Relaxed structures: HfNiAl5

One point defect at a time was put into HfNiAl5: Ni vacancy; Ni interstitial; H interstitial. The perfect cell has 28 atoms. Its lattice was held, and the atoms relaxed.

HfNiAl5 (P4/mmm), relaxed in r2SCAN+rVV10:
{"group": "P4/mmm", "cell": {"a": 4.09, "c": 6.624}, "sites": [["Al", "1c", 0.5, 0.5, 0], ["Al", "4i", 0, 0.5, 0.3015], ["Hf", "1a", 0, 0, 0], ["Ni", "1b", 0, 0, 0.5]]}

A neutral Ni vacancy in HfNiAl5 (P4/mmm), 28-atom cell, relaxed in r2SCAN:
{"group": "I4/mmm", "cell": {"a": 8.196, "c": 13.269}, "sites": [["Al", "8f", 0.25, 0.25, 0.25], ["Al", "16n", 0, 0.2434, 0.0984], ["Al", "16n", 0, 0.252, 0.4005], ["Hf", "4d", 0, 0.5, 0.25], ["Hf", "4e", 0, 0, 0.2525], ["Ni", "2b", 0, 0, 0.5], ["Ni", "4c", 0, 0.5, 0]]}

A neutral Ni vacancy in HfNiAl5 (P4/mmm), 28-atom cell, relaxed in PBEsol:
{"group": "I4/mmm", "cell": {"a": 8.177, "c": 13.256}, "sites": [["Al", "8f", 0.25, 0.25, 0.25], ["Al", "16n", 0, 0.2431, 0.0985], ["Al", "16n", 0, 0.2518, 0.4003], ["Hf", "4d", 0, 0.5, 0.25], ["Hf", "4e", 0, 0, 0.2523], ["Ni", "2b", 0, 0, 0.5], ["Ni", "4c", 0, 0.5, 0]]}

A neutral Ni vacancy in HfNiAl5 (P4/mmm), 28-atom cell, relaxed in r2SCAN+rVV10:
{"group": "I4/mmm", "cell": {"a": 8.18, "c": 13.247}, "sites": [["Al", "8f", 0.25, 0.25, 0.25], ["Al", "16n", 0, 0.2433, 0.0984], ["Al", "16n", 0, 0.252, 0.4005], ["Hf", "4d", 0, 0.5, 0.25], ["Hf", "4e", 0, 0, 0.2526], ["Ni", "2b", 0, 0, 0.5], ["Ni", "4c", 0, 0.5, 0]]}

A neutral Ni interstitial in HfNiAl5 (P4/mmm), 28-atom cell, relaxed in r2SCAN:
{"group": "I4/mmm", "cell": {"a": 8.196, "c": 13.269}, "sites": [["Al", "4d", 0, 0.5, 0.25], ["Al", "4e", 0, 0, 0.2519], ["Al", "16n", 0, 0.2479, 0.3984], ["Al", "16n", 0, 0.2517, 0.0989], ["Hf", "8f", 0.25, 0.25, 0.25], ["Ni", "2b", 0, 0, 0.5], ["Ni", "8h", 0.2498, 0.2498, 0]]}

A neutral Ni interstitial in HfNiAl5 (P4/mmm), 28-atom cell, relaxed in PBEsol:
{"group": "I4/mmm", "cell": {"a": 8.177, "c": 13.256}, "sites": [["Al", "4d", 0, 0.5, 0.25], ["Al", "4e", 0, 0, 0.2515], ["Al", "16n", 0, 0.25, 0.3982], ["Al", "16n", 0, 0.2515, 0.0991], ["Hf", "8f", 0.25, 0.25, 0.25], ["Ni", "2b", 0, 0, 0.5], ["Ni", "8h", 0.2494, 0.2494, 0.5]]}

A neutral Ni interstitial in HfNiAl5 (P4/mmm), 28-atom cell, relaxed in r2SCAN+rVV10:
{"group": "I4/mmm", "cell": {"a": 8.18, "c": 13.247}, "sites": [["Al", "4d", 0, 0.5, 0.25], ["Al", "4e", 0, 0, 0.252], ["Al", "16n", 0, 0.2482, 0.3983], ["Al", "16n", 0, 0.2516, 0.0989], ["Hf", "8f", 0.25, 0.25, 0.25], ["Ni", "2b", 0, 0, 0.5], ["Ni", "8h", 0.25, 0.25, 0]]}

A neutral H interstitial in HfNiAl5 (P4/mmm), 28-atom cell, relaxed in r2SCAN:
{"group": "I4mm", "cell": {"a": 8.196, "c": 13.269}, "sites": [["Al", "2a", 0, 0, 0.2458], ["Al", "2a", 0, 0, 0.7503], ["Al", "4b", 0, 0.5, 0.2504], ["Al", "8d", 0, 0.238, 0.4016], ["Al", "8d", 0, 0.2488, 0.0989], ["Al", "8d", 0, 0.2504, 0.9009], ["Al", "8d", 0, 0.2535, 0.5993], ["H", "2a", 0, 0, 0.4182], ["Hf", "8c", 0.2495, 0.2495, 0.2506], ["Ni", "8c", 0.2496, 0.2496, 0.0001]]}

A neutral H interstitial in HfNiAl5 (P4/mmm), 28-atom cell, relaxed in PBEsol:
{"group": "I4mm", "cell": {"a": 8.177, "c": 13.256}, "sites": [["Al", "2a", 0, 0, 0.2464], ["Al", "2a", 0, 0, 0.7502], ["Al", "4b", 0, 0.5, 0.2504], ["Al", "8d", 0, 0.2395, 0.4012], ["Al", "8d", 0, 0.2495, 0.0991], ["Al", "8d", 0, 0.2504, 0.9007], ["Al", "8d", 0, 0.2531, 0.5994], ["H", "2a", 0, 0, 0.4197], ["Hf", "8c", 0.2495, 0.2495, 0.2505], ["Ni", "8c", 0.2495, 0.2495, 0.0001]]}

A neutral H interstitial in HfNiAl5 (P4/mmm), 28-atom cell, relaxed in r2SCAN+rVV10:
{"group": "I4mm", "cell": {"a": 8.18, "c": 13.247}, "sites": [["Al", "2a", 0, 0, 0.2459], ["Al", "2a", 0, 0, 0.7503], ["Al", "4b", 0, 0.5, 0.2504], ["Al", "8d", 0, 0.2383, 0.4015], ["Al", "8d", 0, 0.2489, 0.0989], ["Al", "8d", 0, 0.2505, 0.9009], ["Al", "8d", 0, 0.2535, 0.5993], ["H", "2a", 0, 0, 0.4183], ["Hf", "8c", 0.2496, 0.2496, 0.2506], ["Ni", "8c", 0.2496, 0.2496, 0.0002]]}
